Relaxed structures: NaBr

In NaBr, every Br atom was replaced by F, Cl or I. Each began in the structure of NaBr, and the atoms and the lattice relaxed within its symmetry.

NaBr (Fm-3m), relaxed in AM05 (VASP):
{"group": "Fm-3m", "cell": {"a": 5.999}, "sites": [["Br", "4b", 0, 0, 0.5], ["Na", "4a", 0, 0, 0]]}

NaI (Fm-3m), relaxed in AM05 (VASP):
{"group": "Fm-3m", "cell": {"a": 6.49}, "sites": [["I", "4b", 0, 0, 0.5], ["Na", "4a", 0, 0, 0]]}

NaCl (Fm-3m), held on the lattice of NaBr, relaxed in PBEsol+D3 (SIESTA):
{"group": "Fm-3m", "cell": {"a": 5.876}, "sites": [["Cl", "4b", 0, 0, 0.5], ["Na", "4a", 0, 0, 0]]}
